Relaxed structures: GeSi2C3

One point defect at a time was put into GeSi2C3: Ge-on-C antisite (site 1 of 3); C vacancy (site 3 of 3). The perfect cell has 54 atoms. Its lattice was held, and the atoms relaxed.

GeSi2C3 (Cm), relaxed in HSE06:
{"group": "Cm", "cell": {"a": 10.439, "b": 3.128, "c": 4.569, "beta": 115.3}, "sites": [["C", "2a", 0.0201, 0, 0.0024], ["C", "2a", 0.1673, 0, 0.9719], ["C", "2a", 0.3175, 0, 0.2736], ["Ge", "2a", 0.3475, 0.5, 0.568], ["Si", "2a", 0.162, 0.5, 0.7281], ["Si", "2a", 0.4856, 0, 0.206]]}

GeSi2C3 (Cm), relaxed in r2SCAN+D3(BJ):
{"group": "Cm", "cell": {"a": 10.437, "b": 3.128, "c": 4.561, "beta": 115.24}, "sites": [["C", "2a", 0.0196, 0, 0.003], ["C", "2a", 0.1674, 0, 0.9704], ["C", "2a", 0.3181, 0, 0.2744], ["Ge", "2a", 0.3469, 0.5, 0.5684], ["Si", "2a", 0.162, 0.5, 0.7269], ["Si", "2a", 0.486, 0, 0.2069]]}

A neutral Ge-on-C antisite (site 1 of 3) in GeSi2C3 (Cm), 54-atom cell, relaxed in HSE06 (doubtful: the result may have an error that comes from the set-up or the analysis):
54
Lattice="0 9.3841 0 8.514 0 4.0739 7.1442 4.692 -4.1786" pbc="T T T"
Ge 7.921 7.82 -2.379
Ge 7.921 10.949 -2.379
Ge 7.958 4.692 -2.233
C 12.693 4.692 -1.26
C 2.508 1.597 -1.178
C 2.444 4.692 -1.156
C 2.508 7.788 -1.178
C 12.878 7.82 -1.21
C 12.878 10.948 -1.21
C 7.655 3.115 -1.138
C 7.655 6.269 -1.138
C 7.677 9.384 -1.149
Si 10.869 4.692 -0.973
Si 5.764 3.132 -0.895
Si 5.764 6.252 -0.895
Si 10.989 7.819 -0.919
Si 5.787 9.384 -0.882
Si 10.989 10.949 -0.919
Ge 15.406 4.692 -0.165
C 10.201 3.126 -0.084
C 10.201 6.258 -0.084
C 15.473 7.886 -0.086
C 10.246 9.384 -0.065
C 15.473 10.882 -0.086
C 5.027 1.567 -0.043
C 5.017 4.692 -0.042
C 13.517 4.692 0.013
C 5.027 7.817 -0.043
C 13.88 7.824 0.02
C 13.88 10.944 0.02
C 3.437 1.576 0.084
C 8.619 3.115 0.081
C 3.425 4.692 0.086
C 8.619 6.269 0.081
C 3.437 7.808 0.084
C 8.663 9.384 0.096
Si 13.423 6.268 1.023
Si 13.463 9.384 1.039
Si 13.423 12.5 1.023
Si 3.019 3.132 1.106
Si 8.221 4.692 1.091
Si 3.019 6.252 1.106
Si 8.227 7.805 1.081
Si 2.979 9.384 1.067
Si 8.227 10.963 1.081
Ge 11.224 3.135 1.678
Ge 5.977 4.692 1.749
Ge 11.224 6.249 1.678
Ge 11.216 9.384 1.711
Ge 5.962 1.556 1.752
Ge 5.962 7.828 1.752
Si 9.185 1.808 3.118
Si 9.185 7.576 3.118
Si 9.071 4.692 3.235

A neutral Ge-on-C antisite (site 1 of 3) in GeSi2C3 (Cm), 54-atom cell, relaxed in PBEsol (doubtful: the result may have an error that comes from the set-up or the analysis):
54
Lattice="0 9.3929 0 8.5054 0 4.0664 7.1464 4.6965 -4.1904" pbc="T T T"
Ge 7.916 7.826 -2.391
Ge 7.916 10.96 -2.391
Ge 7.95 4.696 -2.251
C 12.679 4.696 -1.277
C 2.517 1.6 -1.18
C 2.45 4.696 -1.154
C 2.517 7.793 -1.18
C 12.88 7.827 -1.222
C 7.677 9.393 -1.152
C 12.88 10.959 -1.222
C 7.654 3.119 -1.143
C 7.654 6.274 -1.143
Si 10.852 4.696 -0.987
Si 5.764 3.136 -0.901
Si 5.764 6.257 -0.901
Si 10.99 7.828 -0.929
Si 5.786 9.393 -0.885
Si 10.99 10.958 -0.929
Ge 15.398 4.696 -0.201
C 5.024 1.571 -0.052
C 10.192 3.126 -0.1
C 5.009 4.696 -0.052
C 10.192 6.267 -0.1
C 5.024 7.822 -0.052
C 15.462 7.896 -0.107
C 10.239 9.393 -0.078
C 15.462 10.89 -0.107
C 13.5 4.696 -0.01
C 13.878 7.83 0.001
C 13.878 10.956 0.001
C 3.441 1.575 0.075
C 8.617 3.118 0.067
C 3.424 4.696 0.081
C 8.617 6.275 0.067
C 3.441 7.818 0.075
C 8.662 9.393 0.084
Si 13.422 6.272 1.009
Si 13.459 9.393 1.027
Si 13.422 12.514 1.009
Si 3.015 3.132 1.106
Si 8.214 4.696 1.087
Si 3.015 6.261 1.106
Si 8.219 7.814 1.078
Si 2.967 9.393 1.062
Si 8.219 10.972 1.078
Ge 5.956 1.557 1.744
Ge 11.22 3.141 1.661
Ge 5.969 4.696 1.742
Ge 11.22 6.252 1.661
Ge 5.956 7.836 1.744
Ge 11.212 9.393 1.699
Si 9.184 1.819 3.11
Si 9.184 7.574 3.11
Si 9.068 4.696 3.229

A neutral C vacancy (site 3 of 3) in GeSi2C3 (Cm), 54-atom cell, relaxed in HSE06 (doubtful: the result may have an error that comes from the set-up or the analysis):
53
Lattice="0 9.3841 0 8.514 0 4.0739 7.1442 4.692 -4.1786" pbc="T T T"
Ge 7.871 4.696 -2.461
Ge 7.893 7.86 -2.419
Ge 7.89 10.922 -2.43
C 7.629 3.109 -1.201
C 2.432 4.696 -1.166
C 12.852 4.696 -1.228
C 7.629 6.28 -1.2
C 12.89 7.821 -1.217
C 12.889 10.953 -1.218
C 2.411 1.569 -1.132
C 2.409 7.824 -1.134
Si 5.73 3.12 -0.889
Si 10.974 4.696 -0.931
Si 5.73 6.27 -0.889
Si 11.013 7.88 -0.868
Si 11.013 10.897 -0.869
Si 5.734 9.387 -0.756
C 7.596 9.378 -0.42
C 15.418 4.696 -0.156
C 15.45 7.816 -0.191
C 15.448 10.962 -0.196
C 10.226 3.122 -0.106
C 10.225 6.27 -0.105
C 4.945 1.584 -0.008
C 8.629 3.096 -0.004
C 5.009 4.695 -0.048
C 13.831 4.696 0.012
C 8.628 6.29 -0.002
C 4.942 7.806 -0.009
C 13.879 7.824 0.012
C 13.878 10.952 0.009
C 3.358 1.593 0.135
C 3.411 4.695 0.077
C 3.355 7.798 0.133
C 10.496 9.39 0.07
Si 8.18 7.974 0.857
Si 8.19 10.793 0.854
Si 8.207 4.693 1.019
Si 13.432 6.266 1.022
Si 13.432 12.51 1.021
Si 3.012 3.18 1.15
Si 3.012 6.21 1.149
Si 2.973 9.388 1.119
Si 13.566 9.388 1.083
Ge 5.998 1.579 1.75
Ge 11.179 3.119 1.696
Ge 5.981 4.695 1.747
Ge 11.179 6.273 1.695
Ge 5.992 7.811 1.751
Ge 11.33 9.389 1.803
Si 9.033 1.522 3.117
Si 9.032 7.872 3.114
Si 9.06 4.695 3.157

A neutral C vacancy (site 3 of 3) in GeSi2C3 (Cm), 54-atom cell, relaxed in PBEsol (doubtful: the result may have an error that comes from the set-up or the analysis):
53
Lattice="0 9.3929 0 8.5054 0 4.0664 7.1464 4.6965 -4.1904" pbc="T T T"
Ge 7.871 4.7 -2.477
Ge 7.868 7.904 -2.456
Ge 7.869 10.888 -2.455
C 7.635 3.103 -1.21
C 2.437 4.7 -1.168
C 12.855 4.7 -1.236
C 7.635 6.297 -1.21
C 12.878 7.834 -1.229
C 12.878 10.959 -1.228
C 2.417 1.571 -1.127
C 2.418 7.829 -1.127
Si 5.737 3.119 -0.894
Si 10.975 4.7 -0.942
Si 5.737 6.28 -0.894
Si 11.002 7.882 -0.886
Si 11.002 10.91 -0.886
Si 5.751 9.396 -0.75
C 7.607 9.397 -0.345
C 15.405 4.7 -0.18
C 10.212 3.124 -0.122
C 5 4.7 -0.063
C 10.212 6.275 -0.122
C 4.94 1.586 -0.012
C 8.626 3.101 -0.024
C 13.83 4.7 -0.009
C 8.626 6.299 -0.024
C 4.94 7.814 -0.012
C 13.872 7.831 -0.022
C 13.873 10.961 -0.021
C 3.362 1.595 0.128
C 3.414 4.7 0.063
C 3.362 7.804 0.129
C 10.496 9.396 0.067
Si 8.192 7.986 0.862
Si 8.191 10.808 0.863
Si 8.198 4.7 1.001
Si 13.427 6.274 1.009
Si 13.427 12.518 1.009
Si 2.994 3.186 1.145
Si 2.994 6.213 1.145
Si 2.972 9.396 1.12
Si 13.576 9.396 1.073
Ge 5.993 1.586 1.748
Ge 11.172 3.121 1.678
Ge 5.968 4.7 1.733
Ge 11.172 6.278 1.678
Ge 5.994 7.814 1.748
Ge 11.33 9.396 1.802
Si 9.024 1.526 3.109
Si 9.052 4.7 3.137
Si 9.024 7.873 3.109
C 8.285 3.12 3.947
C 8.285 6.279 3.948

A neutral C vacancy (site 3 of 3) in GeSi2C3 (Cm), 54-atom cell, relaxed in r2SCAN (doubtful: the result may have an error that comes from the set-up or the analysis):
53
Lattice="0 9.4128 0 8.5403 0 4.0839 7.1626 4.7064 -4.1812" pbc="T T T"
Ge 7.902 4.71 -2.467
Ge 7.908 7.897 -2.458
Ge 7.909 10.934 -2.456
C 7.645 3.111 -1.209
C 2.433 4.71 -1.174
C 12.882 4.709 -1.223
C 7.646 6.31 -1.209
C 12.913 7.851 -1.214
C 12.913 10.982 -1.214
C 2.417 1.572 -1.139
C 2.418 7.847 -1.138
Si 5.745 3.129 -0.893
Si 11 4.709 -0.93
Si 5.745 6.291 -0.893
Si 11.037 7.898 -0.874
Si 11.037 10.933 -0.873
Si 5.78 9.416 -0.74
C 7.631 9.419 -0.288
C 15.469 4.71 -0.155
C 10.255 3.129 -0.104
C 5.029 4.71 -0.052
C 10.255 6.29 -0.104
C 4.971 1.589 -0.007
C 8.642 3.111 0.001
C 13.869 4.71 0.025
C 8.643 6.311 0.001
C 4.972 7.831 -0.007
C 13.913 7.848 0.018
C 13.913 10.984 0.019
C 3.371 1.595 0.138
C 3.417 4.71 0.082
C 3.372 7.824 0.139
C 10.571 9.415 0.071
Si 8.194 7.981 0.892
Si 8.189 10.855 0.893
Si 8.224 4.711 1.017
Si 13.469 6.285 1.033
Si 13.469 12.546 1.033
Si 3.011 3.188 1.149
Si 3.011 6.232 1.149
Si 2.982 9.416 1.123
Si 13.618 9.416 1.103
Ge 11.22 3.128 1.699
Ge 6.003 4.71 1.749
Ge 11.22 6.291 1.7
Ge 6.008 1.592 1.767
Ge 6.011 7.828 1.767
Ge 11.374 9.416 1.814
Si 9.058 1.528 3.12
Si 9.082 4.71 3.147
Si 9.059 7.891 3.121
C 8.33 3.129 3.97
C 8.33 6.291 3.971

A neutral C vacancy (site 3 of 3) in GeSi2C3 (Cm), 54-atom cell, relaxed in r2SCAN+D3(BJ) (doubtful: the result may have an error that comes from the set-up or the analysis):
53
Lattice="0 9.3832 0 8.5157 0 4.0756 7.1393 4.6916 -4.1672" pbc="T T T"
Ge 7.876 4.695 -2.458
Ge 7.881 7.874 -2.453
Ge 7.881 10.899 -2.452
C 7.622 3.099 -1.204
C 2.425 4.695 -1.171
C 12.844 4.695 -1.215
C 7.622 6.291 -1.205
C 12.871 7.827 -1.206
C 12.871 10.946 -1.206
C 2.41 1.568 -1.134
C 2.41 7.822 -1.133
Si 5.728 3.118 -0.889
Si 10.967 4.695 -0.924
Si 5.728 6.272 -0.889
Si 11.001 7.875 -0.867
Si 11.001 10.898 -0.867
Si 5.765 9.387 -0.736
C 7.608 9.387 -0.272
C 10.224 3.12 -0.1
C 5.015 4.695 -0.051
C 15.422 4.695 -0.149
C 10.224 6.27 -0.1
C 4.957 1.584 -0.004
C 8.617 3.1 0.003
C 13.826 4.695 0.03
C 8.616 6.29 0.003
C 4.957 7.806 -0.004
C 13.87 7.824 0.022
C 13.87 10.949 0.023
C 3.361 1.591 0.14
C 3.407 4.695 0.081
C 3.361 7.799 0.14
C 10.532 9.387 0.078
Si 8.171 7.954 0.895
Si 8.171 10.82 0.895
Si 8.199 4.695 1.016
Si 13.428 6.266 1.035
Si 13.428 12.507 1.035
Si 3.001 3.179 1.147
Si 3.001 6.211 1.147
Si 2.973 9.387 1.122
Si 13.578 9.387 1.106
Ge 11.186 3.118 1.698
Ge 5.984 4.695 1.745
Ge 11.186 6.272 1.698
Ge 5.992 1.588 1.764
Ge 5.992 7.802 1.765
Ge 11.341 9.387 1.815
Si 9.033 1.523 3.115
Si 9.056 4.695 3.14
Si 9.033 7.867 3.115
C 8.306 3.118 3.959
C 8.306 6.271 3.96
